Monoclinic YSc4AlN6 from first principles

YSc4AlN6 was derived from YSc4InN6 (C2; itself made from ScN by substitution) by replacing In by Al.

We optimised the atoms and lattice with plane-wave PBE, keeping the symmetry. We then ran the hybrid HSE06 on the result. For comparison we relaxed it with the machine-learned potential SevenNet-l3i5 and r2SCAN.

Computing times, on virtual CPUs of a shared Intel Xeon (Granite Rapids) server
Method | k-points | One run
PBE | 5×5×5 | 88 s on 1 CPU
r2SCAN | 5×5×5 | 57 s on 1 CPU
HSE06 | 3×3×3 | 2 min on 1 CPU
SevenNet-l3i5 | n/a | under 1 s on 1 CPU
One run is the wall time to compute the 12-atom cell from scratch, at fixed geometry with those k-points, plus any analysis of its bands, orbitals and charges, which differs between methods.

Property | PBE | HSE06 | SevenNet-l3i5 | r2SCAN
Band gap (eV) | 0.31 | 1.32 | n/a | 0.66
Formation energy (eV/atom) | −1.628 | n/a | −1.690 | −1.904
Volume per atom (Å³) | 11.63 | n/a | 11.69 | 11.50
Bulk modulus (GPa) | 191 | n/a | 198 | n/a
Harmonic-mean hole mass (m_e) | 0.39 | n/a | n/a | 0.40
Shear modulus (GPa) | 135 | n/a | 125 | n/a
Highest TO phonon at Γ (cm⁻¹) | 641 | n/a | 657 | n/a

In PBE the gap is indirect; the valence edge is mainly N p; the conduction edge is mainly Sc d and Y d.

At 0 K, PBE finds no imaginary vibration at the zone centre.

The crystal is monoclinic (C2). Its primitive cell in POSCAR format:
YSc4AlN6
1.0
2.7751 -4.8067 0.0009
2.7751 4.8067 0.0009
-1.8484 0 5.2289
N Sc Y Al
6 4 1 1
Direct
0.5753 0.9271 0.7502
0.2397 0.2322 0.7506
0.4083 0.0651 0.2503
0.9349 0.5917 0.7497
0.0729 0.4247 0.2498
0.7678 0.7603 0.2494
0.0017 0.9983 0
0.6684 0.3316 0
0.834 0.166 0.5
0.3304 0.6696 0
0.4999 0.5001 0.5
0.1665 0.8335 0.5

Y has 6 N at 2.33 Å; Sc has 6 N at 2.18 to 2.34 Å; Al has 6 N at 2.20 to 2.21 Å.